Relaxed structures: Sr2LaNbO6

The crystal structure of Sr2LaNbO6 was changed from R-3 to I4/m or Fm-3m. The composition was held, and the atoms and the lattice relaxed within each structure's symmetry.

Sr2LaNbO6 (R-3), relaxed in AM05 (VASP):
{"group": "R-3", "cell": {"a": 6.062, "c": 14.354}, "sites": [["La", "3a", 0, 0, 0], ["Nb", "3b", 0, 0, 0.5], ["O", "18f", 0.0409, 0.427, 0.249], ["Sr", "6c", 0, 0, 0.2658]]}

Sr2LaNbO6 (R-3), relaxed in MS-B86bl (VASP):
{"group": "R-3", "cell": {"a": 6.097, "c": 14.487}, "sites": [["La", "3a", 0, 0, 0], ["Nb", "3b", 0, 0, 0.5], ["O", "18f", 0.041, 0.4316, 0.2477], ["Sr", "6c", 0, 0, 0.2637]]}

Sr2LaNbO6 (R-3), relaxed in r2SCAN+D3(BJ) (our DFT code):
{"group": "R-3", "cell": {"a": 6.053, "c": 14.275}, "sites": [["La", "3a", 0, 0, 0], ["Nb", "3b", 0, 0, 0.5], ["O", "18f", 0.0423, 0.4281, 0.2481], ["Sr", "6c", 0, 0, 0.2631]]}

Sr2LaNbO6 (R-3), relaxed in HSE06 (VASP):
{"group": "R-3", "cell": {"a": 6.049, "c": 14.347}, "sites": [["La", "3a", 0, 0, 0], ["Nb", "3b", 0, 0, 0.5], ["O", "18f", 0.0424, 0.4308, 0.2477], ["Sr", "6c", 0, 0, 0.2641]]}

Sr2LaNbO6 (I4/m), unstable to distortion according to a learned potential, relaxed in r2SCAN (our DFT code):
{"group": "I4/m", "cell": {"a": 5.926, "c": 8.658}, "sites": [["La", "2a", 0, 0, 0], ["Nb", "2b", 0, 0, 0.5], ["O", "4e", 0, 0, 0.2693], ["O", "8h", 0.1503, 0.6986, 0.5], ["Sr", "4d", 0, 0.5, 0.25]]}

Sr2LaNbO6 (I4/m), unstable to distortion according to a learned potential, relaxed in AM05 (VASP):
{"group": "I4/m", "cell": {"a": 5.923, "c": 8.647}, "sites": [["La", "2a", 0, 0, 0], ["Nb", "2b", 0, 0, 0.5], ["O", "4e", 0, 0, 0.2676], ["O", "8h", 0.1515, 0.6959, 0.5], ["Sr", "4d", 0, 0.5, 0.25]]}

Sr2LaNbO6 (I4/m), unstable to distortion according to a learned potential, relaxed in MS-B86bl (VASP):
{"group": "I4/m", "cell": {"a": 5.977, "c": 8.687}, "sites": [["La", "2a", 0, 0, 0], ["Nb", "2b", 0, 0, 0.5], ["O", "4e", 0, 0, 0.2691], ["O", "8h", 0.1545, 0.7019, 0.5], ["Sr", "4d", 0, 0.5, 0.25]]}

Sr2LaNbO6 (I4/m), unstable to distortion according to a learned potential, relaxed in r2SCAN+D3(BJ) (our DFT code):
{"group": "I4/m", "cell": {"a": 5.903, "c": 8.642}, "sites": [["La", "2a", 0, 0, 0], ["Nb", "2b", 0, 0, 0.5], ["O", "4e", 0, 0, 0.2692], ["O", "8h", 0.1496, 0.6976, 0.5], ["Sr", "4d", 0, 0.5, 0.25]]}

Sr2LaNbO6 (I4/m), unstable to distortion according to a learned potential, relaxed in HSE06 (VASP):
{"group": "I4/m", "cell": {"a": 5.92, "c": 8.623}, "sites": [["La", "2a", 0, 0, 0], ["Nb", "2b", 0, 0, 0.5], ["O", "4e", 0, 0, 0.2696], ["O", "8h", 0.1524, 0.7011, 0.5], ["Sr", "4d", 0, 0.5, 0.25]]}

Sr2LaNbO6 (Fm-3m), unstable to distortion according to a learned potential, relaxed in r2SCAN (our DFT code):
{"group": "Fm-3m", "cell": {"a": 8.606}, "sites": [["La", "4a", 0, 0, 0], ["Nb", "4b", 0, 0, 0.5], ["O", "24e", 0, 0, 0.27], ["Sr", "8c", 0.25, 0.25, 0.25]]}

Sr2LaNbO6 (Fm-3m), unstable to distortion according to a learned potential, relaxed in PBEsol (our DFT code):
{"group": "Fm-3m", "cell": {"a": 8.563}, "sites": [["La", "4a", 0, 0, 0], ["Nb", "4b", 0, 0, 0.5], ["O", "24e", 0, 0, 0.2694], ["Sr", "8c", 0.25, 0.25, 0.25]]}

Sr2LaNbO6 (Fm-3m), unstable to distortion according to a learned potential, relaxed in AM05 (VASP):
{"group": "Fm-3m", "cell": {"a": 8.608}, "sites": [["La", "4a", 0, 0, 0], ["Nb", "4b", 0, 0, 0.5], ["O", "24e", 0, 0, 0.2683], ["Sr", "8c", 0.25, 0.25, 0.25]]}

Sr2LaNbO6 (Fm-3m), unstable to distortion according to a learned potential, relaxed in HSE06 (VASP):
{"group": "Fm-3m", "cell": {"a": 8.58}, "sites": [["La", "4a", 0, 0, 0], ["Nb", "4b", 0, 0, 0.5], ["O", "24e", 0, 0, 0.2703], ["Sr", "8c", 0.25, 0.25, 0.25]]}
